Relaxed structures from a DFT study of Nb on Mg's site in MgO (Fm-3m)

They can include metastable forms and reference structures, such as a clean host or a free molecule. Learned potentials proposed many of the starting structures, and made any amorphous part.

A periodic cell (Mg38NbO39, charge +3), relaxed in r2SCAN:
78
Lattice="-6.306 4.204 6.306 -6.306 -6.306 4.204 6.306 4.204 6.306" pbc="T T T"
O 0.001 -0.002 1.99
O -2.084 -2.085 2.079
Mg -2.172 0 2.167
Mg -4.132 -4.137 4.198
O -4.213 -2.104 4.197
Mg -2.099 -2.099 4.202
Mg -4.205 -0.003 4.205
O -2.09 0 4.2
O -4.218 2.118 4.218
Mg -2.096 2.1 4.204
O 0.001 2.083 4.198
Mg 2.098 2.1 4.204
Mg 0.001 0.003 4.256
O -4.22 -4.224 6.282
O -6.305 -2.118 6.286
Mg -4.206 -2.102 6.296
O -2.091 -2.106 6.302
Mg -6.305 -0.056 6.307
O -4.213 -0.002 6.304
Mg -2.099 -0.007 6.3
O 0.001 -0.017 6.316
Mg -4.132 2.031 6.303
O -2.101 2.109 6.307
Mg 0.001 2.107 6.298
O 2.102 2.11 6.307
O -6.304 2.204 6.302
O -4.307 4.202 6.301
O 4.311 4.2 6.301
Mg -6.305 -4.142 6.37
Mg -2.172 -2.106 8.335
Mg 0.001 0.068 8.339
O -8.407 -2.109 8.413
Mg -6.305 -2.1 8.41
O -4.203 -2.109 8.413
Mg -8.402 -0.006 8.404
O -6.305 -0.001 8.388
Mg -4.207 -0.007 8.404
O -2.084 -0.021 8.422
O -4.219 2.119 8.385
Mg -2.097 2.105 8.403
O 0.001 2.1 8.42
Mg 2.098 2.105 8.404
O -2.101 4.208 8.395
Mg 0.001 4.199 8.397
O 2.103 4.207 8.394
Mg -6.305 2.03 8.469
Mg -4.132 4.204 8.473
Mg 0.001 6.24 10.436
Mg -8.348 -2.104 10.506
O -6.305 -2.104 10.506
Mg -4.262 -2.104 10.506
O 0.001 -0.108 10.505
O -8.407 -0.011 10.5
Mg -6.305 -0.009 10.51
O -4.203 -0.011 10.501
Mg -2.172 0.067 10.504
O -6.305 2.115 10.492
Mg -4.205 2.105 10.508
O -2.091 2.1 10.504
Mg 0.001 2.158 10.5
O -4.214 4.204 10.506
Mg -2.099 4.201 10.511
O 0.001 4.218 10.521
O -2.085 6.322 10.524
Mg -8.403 -0.002 12.603
O -6.305 0.015 12.609
Mg -4.207 -0.002 12.603
O -2.084 -0.021 12.587
Mg -6.305 2.095 12.553
O -4.213 2.098 12.608
Mg -2.098 2.102 12.602
Mg -4.205 4.197 12.606
O -2.091 4.202 12.61
Mg -2.173 6.236 12.609
Mg -4.132 2.098 14.641
O -4.219 4.183 14.728
O -6.304 2.099 14.814
Nb -6.304 2.1 16.809

A periodic cell (Mg38NbO39, charge +1, atomic moments summing to 1.7 μB), relaxed in r2SCAN:
78
Lattice="-6.306 4.204 6.306 -6.306 -6.306 4.204 6.306 4.204 6.306" pbc="T T T"
O -2.095 -2.098 2.09
Mg -2.144 -0.002 2.12
O 0.002 -0.002 2.126
Mg -4.158 -4.182 4.2
O -4.203 -2.102 4.199
Mg -2.1 -2.101 4.2
Mg -4.203 -0.002 4.204
O -2.101 -0.002 4.2
Mg 0.001 0 4.23
O -4.209 2.108 4.206
Mg -2.098 2.098 4.202
O 0.001 2.095 4.202
Mg 2.1 2.098 4.202
Mg -6.305 -4.162 6.349
O -4.209 -4.214 6.295
O -6.304 -2.109 6.294
Mg -4.203 -2.104 6.297
O -2.1 -2.104 6.301
Mg -6.304 -0.033 6.303
O -4.202 -0.004 6.302
Mg -2.1 -0.005 6.301
O 0.002 -0.009 6.306
O -6.304 2.071 6.302
Mg -4.159 2.077 6.301
O -2.088 2.094 6.303
Mg 0.001 2.101 6.299
O 2.09 2.094 6.304
Mg -2.063 4.202 6.302
O -8.394 -2.106 8.397
Mg -6.304 -2.101 8.405
O -4.215 -2.107 8.396
Mg -2.144 -2.104 8.381
Mg -8.404 -0.004 8.402
O -6.305 -0.004 8.398
Mg -4.206 -0.005 8.402
O -2.095 -0.007 8.411
Mg 0 0.046 8.358
Mg -6.305 2.053 8.448
O -4.209 2.106 8.395
Mg -2.097 2.103 8.405
O 0.001 2.102 8.41
Mg 2.1 2.103 8.405
Mg -4.159 4.201 8.427
O -2.088 4.205 8.411
Mg 0.001 4.199 8.402
O 2.09 4.205 8.41
O -10.413 -2.104 10.506
O -6.307 -2.104 10.505
Mg -4.244 -2.104 10.505
O -2.201 -2.104 10.506
Nb -0.009 -2.104 10.505
O -8.393 0.004 10.503
Mg -6.305 -0.004 10.509
O -4.216 0.004 10.503
Mg -2.144 0.02 10.505
O 0.002 0.027 10.506
O -6.305 2.107 10.501
Mg -4.203 2.104 10.506
O -2.1 2.101 10.505
Mg 0.002 2.132 10.504
O -4.203 4.202 10.507
Mg -2.1 4.202 10.51
O 0.002 4.208 10.512
O -2.095 6.312 10.512
Mg 0.001 6.261 10.459
Mg -8.404 0 12.605
O -6.305 0.003 12.606
Mg -4.206 0 12.605
O -2.095 -0.009 12.601
Mg -6.304 2.098 12.578
O -4.202 2.1 12.606
Mg -2.1 2.101 12.603
Mg -4.203 4.199 12.608
O -2.1 4.201 12.608
Mg -2.144 6.282 12.608
O -6.304 2.101 14.681
Mg -4.159 2.101 14.686
O -4.21 4.196 14.718

A periodic cell (Mg38NbO39, charge -1), relaxed in r2SCAN:
78
Lattice="-6.306 4.204 6.306 -6.306 -6.306 4.204 6.306 4.204 6.306" pbc="T T T"
O -2.109 -2.102 2.094
Mg -2.084 0.01 2.098
O 0.007 -0.042 2.297
Mg -4.218 -4.205 4.208
O -4.192 -2.085 4.194
Mg -2.107 -2.098 4.193
Mg -4.202 0.005 4.203
O -2.114 0.003 4.218
Mg 0.002 0.003 4.243
O -4.196 2.095 4.192
Mg -2.095 2.1 4.2
O 0.001 2.114 4.205
Mg 2.097 2.1 4.201
Mg -6.305 -4.257 6.248
O -4.196 -4.199 6.307
O -6.305 -2.105 6.304
Mg -4.203 -2.112 6.296
O -2.115 -2.109 6.281
Mg -6.304 -0.048 6.315
O -4.189 -0.022 6.306
Mg -2.103 -0.009 6.309
O 0.002 0.016 6.287
O -6.301 1.901 6.349
Mg -4.212 2.092 6.285
O -2.091 2.088 6.303
Mg 0.002 2.099 6.3
O 2.095 2.09 6.303
O -4.063 4.198 6.307
Mg -2.073 4.202 6.302
O -8.398 -2.107 8.394
Mg -6.305 -2.116 8.392
O -4.214 -2.107 8.393
Mg -2.092 -2.123 8.396
Mg -8.405 -0.006 8.404
O -6.305 -0.028 8.43
Mg -4.205 -0.005 8.404
O -2.104 -0.007 8.41
Mg 0.009 -0.001 8.4
Mg -6.312 2.099 8.407
O -4.199 2.105 8.397
Mg -2.099 2.103 8.403
O 0.001 2.126 8.378
Mg 2.101 2.104 8.403
Mg -4.212 4.222 8.411
O -2.09 4.205 8.414
Mg 0.001 4.214 8.415
O 2.094 4.205 8.412
O -6.305 -2.104 10.506
Mg -4.231 -2.103 10.505
O -2.241 -2.1 10.5
O -8.399 0.008 10.504
Mg -6.306 0 10.507
O -4.213 0.011 10.504
Mg -2.092 0.006 10.522
O -0.003 0.197 10.457
O -6.306 2.083 10.52
Mg -4.201 2.107 10.498
O -2.115 2.121 10.501
Mg 0 2.147 10.492
O -4.189 4.207 10.526
Mg -2.101 4.21 10.511
O 0.001 4.204 10.503
O -2.108 6.297 10.5
Mg 0.001 6.355 10.559
Mg -8.401 -0.002 12.606
O -6.305 -0.015 12.603
Mg -4.209 -0.002 12.607
O -2.108 0.003 12.615
Mg -6.305 2.095 12.564
O -4.19 2.095 12.589
Mg -2.102 2.093 12.604
Mg -4.197 4.196 12.614
O -2.112 4.184 12.613
Mg -2.085 6.303 12.6
O -6.31 2.14 14.51
Mg -4.22 2.088 14.71
O -4.195 4.2 14.713
Nb -6.305 2.1 16.811

A periodic cell (Mg38NbO39, charge -1, atomic moments summing to 2.9 μB), relaxed in r2SCAN:
78
Lattice="-6.306 4.204 6.306 -6.306 -6.306 4.204 6.306 4.204 6.306" pbc="T T T"
O -2.102 -2.104 2.097
Mg -2.118 -0.001 2.112
O 0.001 -0.002 2.23
Mg -4.185 -4.192 4.199
O -4.196 -2.095 4.197
Mg -2.101 -2.099 4.199
Mg -4.202 -0.001 4.204
O -2.108 0.001 4.209
Mg 0.002 0.002 4.237
O -4.203 2.1 4.199
Mg -2.099 2.1 4.204
O 0 2.109 4.212
Mg 2.098 2.1 4.204
Mg -6.304 -4.195 6.319
O -4.201 -4.206 6.301
O -6.306 -2.104 6.306
Mg -4.204 -2.104 6.296
O -2.11 -2.107 6.292
Mg -6.305 -0.038 6.305
O -4.197 -0.011 6.304
Mg -2.102 -0.006 6.302
O 0.001 0.003 6.302
O -6.305 1.971 6.3
Mg -4.186 2.086 6.302
O -2.089 2.092 6.304
Mg 0.001 2.099 6.304
O 2.091 2.091 6.304
Mg 2.065 4.201 6.301
O -8.394 -2.106 8.395
Mg -6.304 -2.105 8.403
O -4.214 -2.106 8.394
Mg -2.117 -2.104 8.388
Mg -8.404 -0.006 8.403
O -6.305 -0.012 8.411
Mg -4.206 -0.006 8.403
O -2.102 -0.002 8.404
Mg 0.001 0.013 8.392
Mg -6.305 2.086 8.415
O -4.202 2.1 8.403
Mg -2.097 2.104 8.404
O 0.001 2.111 8.397
Mg 2.1 2.104 8.404
Mg -4.186 4.203 8.419
O -2.09 4.204 8.413
Mg 0.001 4.204 8.405
O 2.091 4.205 8.412
O -10.377 -2.104 10.506
Mg -8.37 -2.103 10.506
O -6.305 -2.104 10.506
O -2.234 -2.104 10.505
O -8.395 0.007 10.503
Mg -6.305 -0.001 10.504
O -4.215 0.006 10.503
Mg -2.118 0.012 10.505
O 0.001 0.127 10.507
O -6.305 2.095 10.505
Mg -4.203 2.104 10.505
O -2.108 2.109 10.503
Mg 0.001 2.137 10.502
O -4.194 4.205 10.515
Mg -2.1 4.202 10.511
O 0.002 4.203 10.502
O -2.103 6.305 10.506
Mg 0 6.293 10.489
Mg -8.402 -0.002 12.603
O -6.304 -0.011 12.596
Mg -4.205 -0.001 12.604
O -2.101 -0.002 12.608
Mg -6.306 2.096 12.569
O -4.196 2.097 12.598
Mg -2.101 2.1 12.603
Mg -4.203 4.197 12.608
O -2.108 4.194 12.61
Mg -2.119 6.29 12.609
Nb 0.001 8.406 12.608
O -6.304 2.1 14.576
Mg -4.186 2.1 14.695
O -4.202 4.203 14.71

A periodic cell (Mg38NbO39, charge -3), relaxed in r2SCAN:
78
Lattice="-6.306 4.204 6.306 -6.306 -6.306 4.204 6.306 4.204 6.306" pbc="T T T"
Mg -2.008 0.002 1.995
O -2.133 -2.122 2.118
O 0.093 -0.107 2.352
Mg -4.313 -4.308 4.193
O -4.216 -2.089 4.187
Mg -2.135 -2.108 4.187
Mg -4.196 0.005 4.194
O -2.111 -0.003 4.201
O -4.19 2.078 4.183
Mg -2.107 2.096 4.194
O -0.009 2.109 4.202
Mg 2.093 2.101 4.203
Mg 0.001 0 4.257
Mg -6.313 -4.309 6.196
O -4.193 -4.192 6.318
O -6.322 -2.112 6.293
Mg -4.216 -2.124 6.28
O -2.141 -2.113 6.258
Mg -6.301 -0.068 6.321
O -4.181 -0.043 6.295
Mg -2.112 -0.014 6.298
O 0.002 0.032 6.275
Mg -4.223 2.111 6.308
O -2.068 2.066 6.298
Mg -0.001 2.095 6.3
O 2.081 2.101 6.301
Mg -2.048 4.191 6.31
Nb 6.288 4.198 6.305
O -6.226 1.841 6.417
O -3.958 4.118 6.397
O -8.402 -2.109 8.398
Mg -6.323 -2.13 8.374
O -4.261 -2.108 8.366
Mg -2.106 -2.103 8.408
O -6.317 -0.053 8.445
Mg -8.419 -0.011 8.408
Mg -4.213 -0.008 8.401
O -2.135 0.022 8.377
Mg -0.008 -0.002 8.401
Mg -6.314 2.102 8.404
O -4.184 2.077 8.43
Mg -2.108 2.107 8.407
Mg 2.097 2.11 8.4
O -0.006 2.152 8.362
Mg -4.215 4.202 8.4
O -2.063 4.207 8.441
Mg 0 4.228 8.432
O 2.08 4.208 8.408
O -2.374 -2.019 10.408
O -0.091 0.253 10.388
O -6.317 -2.104 10.505
Mg -4.281 -2.092 10.497
O -8.405 -0.002 10.507
Mg -6.322 0.004 10.506
O -4.256 0.032 10.509
Mg -2.098 -0.015 10.499
O -6.324 2.067 10.532
Mg -4.209 2.112 10.508
O -2.139 2.139 10.511
Mg -0.018 2.164 10.486
Mg -2.105 4.222 10.528
O 0 4.209 10.514
O -2.128 6.29 10.489
O -4.179 4.211 10.551
Mg -0.006 6.406 10.611
Mg -8.414 -0.003 12.604
O -6.313 -0.01 12.605
Mg -4.214 0.003 12.612
O -2.133 0.022 12.625
Mg -6.322 2.099 12.551
O -4.21 2.102 12.605
Mg -2.126 2.093 12.613
Mg -4.186 4.207 12.621
O -2.104 4.188 12.621
Mg -2.007 6.409 12.614
O -6.409 2.205 14.459
O -4.189 4.221 14.69
Mg -4.312 2.098 14.81

A periodic cell (Mg38NbO39, charge -3, atomic moments summing to 1.5 μB), relaxed in r2SCAN:
78
Lattice="-6.306 4.204 6.306 -6.306 -6.306 4.204 6.306 4.204 6.306" pbc="T T T"
O -2.108 -2.108 2.101
Mg -2.093 0.001 2.071
O 0.024 -0.008 2.261
Mg -4.23 -4.234 4.198
O -4.188 -2.083 4.196
Mg -2.105 -2.101 4.192
Mg -4.194 0.005 4.204
O -2.102 0 4.206
Mg 0.005 0 4.237
O -4.195 2.094 4.193
Mg -2.1 2.099 4.203
O 0 2.109 4.207
Mg 2.1 2.099 4.203
Mg -6.307 -4.215 6.277
O -4.196 -4.201 6.307
O -6.308 -2.102 6.308
Mg -4.202 -2.112 6.29
O -2.112 -2.106 6.287
Mg -6.304 -0.057 6.311
O -4.187 -0.021 6.303
Mg -2.105 -0.003 6.307
O 0.001 0.003 6.3
O -6.308 1.879 6.312
Mg -4.231 2.131 6.3
O -2.08 2.083 6.302
Mg 0.002 2.09 6.305
O 2.083 2.084 6.302
O -3.978 4.205 6.323
Mg -2.042 4.201 6.305
O 0.001 4.202 6.302
O -8.391 -2.106 8.393
Mg -6.307 -2.112 8.394
O -4.229 -2.107 8.383
Mg -2.116 -2.106 8.408
Mg -8.406 -0.004 8.404
O -6.305 -0.023 8.421
Mg -4.204 -0.002 8.403
O -2.107 0.003 8.4
Mg 0.003 0 8.419
Mg -6.308 2.099 8.388
O -4.197 2.095 8.407
Mg -2.1 2.1 8.404
O 0.001 2.121 8.386
Mg 2.102 2.103 8.403
Mg -4.188 4.204 8.4
O -2.075 4.205 8.424
Mg 0.003 4.21 8.413
O 2.087 4.204 8.414
Mg -4.262 -2.103 10.502
O -2.326 -2.107 10.484
Nb -0.004 -2.102 10.504
O -8.387 0.014 10.505
Mg -6.306 0.008 10.502
O -4.224 0.015 10.506
Mg -2.073 -0.033 10.507
O 0.004 0.22 10.495
O -6.304 2.095 10.506
Mg -4.199 2.101 10.501
O -2.116 2.119 10.504
Mg 0.001 2.155 10.496
O -4.192 4.204 10.52
Mg -2.102 4.21 10.516
O 0.004 4.2 10.499
O -2.108 6.299 10.501
Mg 0.004 6.314 10.53
Mg -8.403 -0.001 12.605
O -6.303 -0.01 12.601
Mg -4.204 -0.001 12.605
O -2.109 0.004 12.615
Mg -6.308 2.097 12.57
O -4.201 2.098 12.601
Mg -2.109 2.093 12.603
Mg -4.199 4.199 12.616
O -2.116 4.182 12.611
Mg -2.075 6.332 12.61
O -6.328 2.107 14.546
Mg -4.212 2.097 14.736
O -4.196 4.206 14.706

A periodic cell (Mg38NbO39, atomic moments summing to 2.4 μB), relaxed in r2SCAN:
78
Lattice="-6.306 4.204 6.306 -6.306 -6.306 4.204 6.306 4.204 6.306" pbc="T T T"
O -2.1 -2.101 2.094
Mg -2.119 -0.001 2.114
O 0.001 -0.001 2.224
Mg -4.185 -4.19 4.199
O -4.195 -2.094 4.196
Mg -2.1 -2.1 4.198
Mg -4.204 0 4.204
O -2.109 0.001 4.21
Mg 0.001 0.002 4.234
O -4.204 2.104 4.202
Mg -2.098 2.1 4.203
O 0.001 2.107 4.21
Mg 2.1 2.1 4.203
Mg -6.305 -4.192 6.318
O -4.204 -4.209 6.299
O -6.305 -2.102 6.305
Mg -4.204 -2.106 6.297
O -2.109 -2.107 6.292
Mg -6.305 -0.036 6.306
O -4.195 -0.012 6.304
Mg -2.1 -0.006 6.304
O 0.001 0.002 6.301
O -6.305 1.974 6.302
Mg -4.185 2.084 6.302
O -2.091 2.092 6.304
Mg 0.001 2.099 6.303
O 2.093 2.092 6.304
O -8.397 -2.106 8.395
Mg -6.305 -2.106 8.403
O -4.213 -2.106 8.395
Mg -2.118 -2.104 8.387
Mg -8.403 -0.005 8.404
O -6.305 -0.012 8.412
Mg -4.206 -0.005 8.404
O -2.1 -0.004 8.407
Mg 0.001 0.014 8.39
Mg -6.305 2.085 8.417
O -4.203 2.102 8.4
Mg -2.097 2.103 8.403
O 0.001 2.11 8.396
Mg 2.099 2.103 8.403
Mg -4.185 4.203 8.42
O -2.091 4.204 8.412
Mg 0.001 4.204 8.404
O 2.093 4.205 8.412
O -10.381 -2.104 10.505
Mg -8.37 -2.104 10.505
O -6.305 -2.104 10.506
Mg -4.241 -2.104 10.505
O -2.23 -2.104 10.505
O -8.397 0.006 10.503
Mg -6.305 -0.001 10.504
O -4.213 0.006 10.503
Mg -2.119 0.015 10.505
O 0.001 0.124 10.505
O -6.305 2.096 10.506
Mg -4.204 2.104 10.504
O -2.109 2.11 10.502
Mg 0.001 2.135 10.501
O -4.195 4.205 10.515
Mg -2.1 4.204 10.51
O 0.001 4.201 10.502
O -2.1 6.308 10.508
Mg 0.001 6.29 10.49
Mg -8.403 -0.002 12.604
O -6.305 -0.009 12.598
Mg -4.206 -0.002 12.604
O -2.1 -0.006 12.605
Mg -6.305 2.096 12.573
O -4.195 2.097 12.598
Mg -2.1 2.098 12.603
Mg -4.204 4.198 12.609
O -2.109 4.192 12.61
Mg -2.119 6.288 12.608
O -6.305 2.1 14.583
Mg -4.185 2.1 14.693
O -4.203 4.2 14.713
Nb -6.305 2.1 16.812

A periodic cell (Mg38NbO39, charge +2, atomic moments summing to 0.9 μB), relaxed in r2SCAN:
78
Lattice="-6.306 4.204 6.306 -6.306 -6.306 4.204 6.306 4.204 6.306" pbc="T T T"
O -2.092 -2.088 2.082
O 0.001 0.002 2.082
Mg -2.146 0.003 2.162
Mg -4.158 -4.134 4.194
O -4.207 -2.094 4.192
Mg -2.098 -2.097 4.198
Mg -4.206 -0.002 4.199
O -2.096 0.005 4.202
Mg 0.001 0.006 4.229
O -4.21 2.114 4.208
Mg -2.097 2.106 4.2
O 0.002 2.1 4.199
Mg 2.1 2.106 4.2
Mg -6.304 -4.162 6.341
O -4.21 -4.215 6.284
O -6.305 -2.106 6.294
Mg -4.207 -2.099 6.293
O -2.097 -2.104 6.291
Mg -6.304 -0.034 6.303
O -4.206 -0.006 6.3
Mg -2.097 -0.003 6.295
O 0.002 -0.002 6.302
Mg -4.158 2.034 6.299
O -6.304 2.112 6.298
O -2.109 2.114 6.301
Mg 0.002 2.108 6.295
O 2.112 2.113 6.301
Mg -2.145 -2.103 8.33
O -8.415 -2.105 8.41
Mg -6.304 -2.098 8.404
O -4.194 -2.105 8.41
Mg -8.403 -0.004 8.402
O -6.305 -0.003 8.397
Mg -4.206 -0.004 8.402
O -2.092 -0.013 8.411
Mg 0.002 0.044 8.358
Mg -6.305 2.058 8.441
O -4.212 2.115 8.387
Mg -2.098 2.107 8.397
O 0.001 2.106 8.403
Mg 2.1 2.107 8.397
O -2.108 4.209 8.389
Mg 0.001 4.201 8.394
O 2.111 4.209 8.389
Mg -4.157 4.206 8.468
O -10.607 -2.101 10.501
Mg -8.363 -2.101 10.502
O -6.305 -2.1 10.501
Mg -4.247 -2.101 10.501
O -2.003 -2.101 10.501
O -8.414 -0.009 10.498
Mg -6.305 -0.003 10.504
O -4.195 -0.01 10.498
O 0.002 -0.01 10.501
Mg -2.145 0.07 10.499
O -6.305 2.106 10.496
Mg -4.206 2.107 10.503
O -2.097 2.11 10.498
Mg 0.001 2.135 10.496
O -4.207 4.209 10.509
Mg -2.097 4.202 10.505
O 0.001 4.208 10.505
O -2.092 6.318 10.514
Mg 0.002 6.264 10.458
Mg -8.403 -0.002 12.599
O -6.305 0.003 12.6
Mg -4.206 -0.001 12.599
O -2.093 -0.011 12.59
Mg -6.305 2.098 12.569
O -4.207 2.1 12.596
Mg -2.097 2.105 12.599
Mg -4.206 4.201 12.602
O -2.096 4.199 12.607
Mg -2.145 6.238 12.605
Mg -4.158 2.101 14.636
O -6.304 2.1 14.715
O -4.211 4.191 14.717
Nb -6.305 2.103 16.806

A periodic cell (Mg79NbO80, charge +3), relaxed in r2SCAN:
160
Lattice="-4.204 8.408 8.408 -8.408 8.408 -4.204 -4.204 -8.408 8.408" pbc="T T T"
O -8.407 8.408 -2.208
O -4.204 4.204 -2.102
O -6.33 6.328 -2.126
Mg -8.408 6.227 -2.025
Nb 0 0 -0.001
O -4.202 2.088 0
Mg -2.18 2.18 -0.001
Mg -8.409 4.189 0.016
O -6.313 4.207 -0.005
Mg -4.22 4.219 -0.001
Mg -10.515 6.301 0.017
O -8.408 6.32 -0.002
Mg -6.301 6.299 0.015
O -10.492 8.408 -0.003
Mg -10.515 10.515 0.017
Mg -8.409 8.408 0.078
Mg -6.306 0 2.102
O -4.197 0 2.083
O -10.534 2.08 2.125
Mg -8.392 2.109 2.096
O -6.306 2.101 2.102
Mg -4.22 2.109 2.107
O -2.078 2.08 2.078
Mg -10.503 4.222 2.098
O -8.412 4.201 2.109
Mg -6.306 4.204 2.102
O -4.199 4.201 2.095
O -10.507 6.307 2.105
Mg -8.408 6.303 2.115
O -6.306 6.307 2.102
Mg -10.513 8.408 2.117
O -8.404 8.408 2.117
Mg -6.306 8.408 2.102
O -10.507 10.509 2.105
Mg -8.408 10.512 2.115
Mg -10.503 12.594 2.098
Mg -2.177 0 2.179
O -2.102 -4.204 4.204
Mg -6.293 -2.105 4.204
O -4.193 -2.099 4.198
O -10.615 0 4.203
Mg -8.329 0 4.205
O -6.291 0 4.2
Mg -4.213 0 4.219
O -8.41 2.087 4.204
Mg -6.293 2.105 4.204
O -4.193 2.099 4.198
Mg -10.433 2.18 4.204
O -10.525 4.201 4.206
Mg -8.392 4.219 4.205
O -6.299 4.207 4.208
Mg -4.203 4.189 4.188
O -2.102 4.204 4.204
Mg -10.509 6.319 4.206
O -8.402 6.309 4.215
Mg -6.311 6.299 4.188
O -4.204 6.32 4.206
O -10.507 8.408 4.211
Mg -8.423 8.408 4.195
O -6.288 8.408 4.211
Mg -10.509 10.497 4.206
O -8.402 10.507 4.215
O -10.524 12.615 4.206
Mg -4.203 6.228 6.228
Mg -6.383 8.408 6.231
Mg -6.31 -4.186 6.298
O -4.201 -4.207 6.32
Mg -8.391 -2.108 6.311
O -6.302 -2.101 6.302
Mg -4.201 -2.089 6.305
O -8.411 0 6.287
Mg -6.29 0 6.309
O -4.196 0 6.303
O -10.534 2.08 6.282
Mg -8.391 2.107 6.311
O -6.303 2.101 6.302
Mg -4.201 2.089 6.305
O -12.615 4.201 6.291
Mg -10.506 4.222 6.313
O -8.408 4.204 6.306
Mg -6.309 4.186 6.299
O -4.201 4.207 6.32
Mg -12.614 6.319 6.307
O -10.513 6.307 6.309
Mg -8.425 6.3 6.301
O -6.282 6.328 6.33
O -12.62 8.408 6.309
Mg -10.525 8.408 6.302
O -8.405 8.408 6.324
Mg -12.614 10.497 6.307
O -10.513 10.509 6.309
Mg -8.425 10.515 6.301
O -12.615 12.615 6.291
Mg -10.506 12.594 6.313
Mg -10.432 0 6.381
Mg -12.612 2.18 6.383
O -4.204 -6.411 8.408
O -6.292 -4.207 8.405
Mg -4.204 -4.123 8.408
O -8.414 -2.099 8.397
Mg -6.307 -2.089 8.405
O -4.204 -2.089 8.408
O -10.528 0 8.401
Mg -8.393 0 8.416
O -6.309 0 8.4
Mg -4.204 0 8.408
O -12.612 2.087 8.406
Mg -10.505 2.109 8.423
O -8.414 2.099 8.397
Mg -6.307 2.089 8.405
O -4.204 2.089 8.408
Mg -4.204 4.123 8.408
Mg -12.613 4.219 8.423
O -10.517 4.201 8.403
Mg -8.424 4.189 8.407
O -6.291 4.207 8.405
Mg -6.383 6.228 8.407
O -12.623 6.309 8.413
Mg -10.523 6.303 8.408
O -8.406 6.32 8.408
O -4.204 6.411 8.408
Mg -12.603 8.408 8.393
O -10.525 8.408 8.412
Mg -8.487 8.408 8.406
O -6.2 8.408 8.409
O -12.623 10.507 8.413
Mg -10.523 10.513 8.408
Mg -14.639 8.408 10.432
Mg -6.313 -4.186 10.513
Mg -8.408 -2.105 10.497
O -6.309 -2.101 10.506
O -8.412 0 10.495
Mg -6.303 0 10.494
O -10.51 2.101 10.51
Mg -8.408 2.105 10.497
O -6.309 2.101 10.506
O -12.616 4.207 10.517
Mg -10.51 4.204 10.51
O -8.403 4.207 10.503
Mg -6.313 4.186 10.513
O -14.738 6.328 10.534
Mg -12.596 6.299 10.505
O -10.51 6.307 10.51
Mg -8.424 6.299 10.515
O -6.282 6.328 10.486
O -12.619 8.408 10.528
Mg -8.406 0 12.533
Mg -6.301 -2.108 12.595
O -6.324 0 12.615
Mg -10.515 2.109 12.596
O -8.408 2.088 12.614
Mg -6.301 2.107 12.595
Mg -12.596 4.189 12.613
O -10.503 4.201 12.616
Mg -8.407 4.219 12.596
Mg -14.636 6.228 12.612
O -12.614 6.32 12.612
Mg -8.408 2.18 14.636
O -10.486 2.08 14.738
O -8.409 -0.001 14.819
